Relaxed structures: Tl3FeCl5

One point defect at a time was put into Tl3FeCl5: Tl vacancy (14-fold site); Tl vacancy (9-fold site). The perfect cell has 36 atoms. Its lattice was held, and the atoms relaxed.

Tl3FeCl5 (Fmmm), spin-polarized, relaxed in PBEsol:
{"group": "Fmmm", "cell": {"a": 11.557, "b": 11.557, "c": 14.503}, "sites": [["Cl", "8e", 0.25, 0.25, 0], ["Cl", "16m", 0, 0.1537, 0.1545], ["Cl", "16n", 0.1538, 0, 0.3456], ["Fe", "8i", 0, 0, 0.2501], ["Tl", "8f", 0.25, 0.25, 0.25], ["Tl", "8g", 0.1574, 0, 0], ["Tl", "8h", 0, 0.1575, 0.5]]}

A neutral Tl vacancy (14-fold site) in Tl3FeCl5 (Fmmm), 36-atom cell, spin-polarized, relaxed in PBEsol:
{"group": "C222", "cell": {"a": 11.557, "b": 14.503, "c": 11.557}, "sites": [["Cl", "4g", 0, 0.2735, 0], ["Cl", "4h", 0, 0.2718, 0.5], ["Cl", "8l", 0.0927, 0.1007, 0.7364], ["Cl", "8l", 0.1049, 0.4104, 0.7503], ["Cl", "8l", 0.2376, 0.0948, 0.4007], ["Cl", "8l", 0.246, 0.0968, 0.0976], ["Fe", "8l", 0.237, 0.0002, 0.2464], ["Tl", "2b", 0, 0.5, 0], ["Tl", "2c", 0, 0.5, 0.5], ["Tl", "2d", 0, 0, 0.5], ["Tl", "4k", 0.25, 0.25, 0.5894], ["Tl", "4k", 0.25, 0.25, 0.9086], ["Tl", "8l", 0.091, 0.2565, 0.246]]}

A neutral Tl vacancy (14-fold site) in Tl3FeCl5 (Fmmm), 36-atom cell, spin-polarized, relaxed in r2SCAN:
{"group": "C222", "cell": {"a": 11.881, "b": 14.498, "c": 11.881}, "sites": [["Cl", "4g", 0, 0.2709, 0], ["Cl", "4h", 0, 0.2709, 0.5], ["Cl", "8l", 0.0933, 0.1012, 0.7353], ["Cl", "8l", 0.1071, 0.4106, 0.752], ["Cl", "8l", 0.2354, 0.095, 0.3985], ["Cl", "8l", 0.2478, 0.097, 0.0978], ["Fe", "8l", 0.2352, 0.0004, 0.2449], ["Tl", "2b", 0, 0.5, 0], ["Tl", "2c", 0, 0.5, 0.5], ["Tl", "2d", 0, 0, 0.5], ["Tl", "4k", 0.25, 0.25, 0.5857], ["Tl", "4k", 0.25, 0.25, 0.9097], ["Tl", "8l", 0.0882, 0.2583, 0.2455]]}

A neutral Tl vacancy (9-fold site) in Tl3FeCl5 (Fmmm), 36-atom cell, spin-polarized, relaxed in PBEsol:
{"group": "Cmm2", "cell": {"a": 11.557, "b": 14.503, "c": 11.557}, "sites": [["Cl", "4d", 0.2406, 0.5, 0.4986], ["Cl", "4d", 0.2497, 0.5, 0.0006], ["Cl", "4e", 0, 0.1538, 0.4033], ["Cl", "4e", 0, 0.1553, 0.0971], ["Cl", "4e", 0, 0.3425, 0.5958], ["Cl", "4e", 0, 0.3434, 0.9006], ["Cl", "8f", 0.1527, 0.3431, 0.2476], ["Cl", "8f", 0.155, 0.156, 0.7539], ["Fe", "4e", 0, 0.2473, 0.7484], ["Fe", "4e", 0, 0.2479, 0.2518], ["Tl", "2a", 0, 0, 0.9], ["Tl", "2b", 0, 0.5, 0.0888], ["Tl", "2b", 0, 0.5, 0.4022], ["Tl", "4c", 0.25, 0.25, 0.5027], ["Tl", "4c", 0.25, 0.25, 0.9984], ["Tl", "4d", 0.1569, 0, 0.2626], ["Tl", "4d", 0.161, 0.5, 0.7454]]}

A neutral Tl vacancy (9-fold site) in Tl3FeCl5 (Fmmm), 36-atom cell, spin-polarized, relaxed in r2SCAN:
{"group": "Cmm2", "cell": {"a": 11.881, "b": 14.498, "c": 11.881}, "sites": [["Cl", "4d", 0.2406, 0.5, 0.4983], ["Cl", "4d", 0.2493, 0, 0.9996], ["Cl", "4e", 0, 0.1549, 0.4052], ["Cl", "4e", 0, 0.1564, 0.0958], ["Cl", "4e", 0, 0.3427, 0.5979], ["Cl", "4e", 0, 0.3432, 0.8981], ["Cl", "8f", 0.1504, 0.3428, 0.248], ["Cl", "8f", 0.1557, 0.1571, 0.7528], ["Fe", "4e", 0, 0.2442, 0.7478], ["Fe", "4e", 0, 0.2443, 0.2521], ["Tl", "2a", 0, 0, 0.9016], ["Tl", "2b", 0, 0.5, 0.0854], ["Tl", "2b", 0, 0.5, 0.4055], ["Tl", "4c", 0.25, 0.25, 0.0005], ["Tl", "4c", 0.25, 0.25, 0.5007], ["Tl", "4d", 0.1604, 0.5, 0.745], ["Tl", "4d", 0.1623, 0, 0.2647]]}
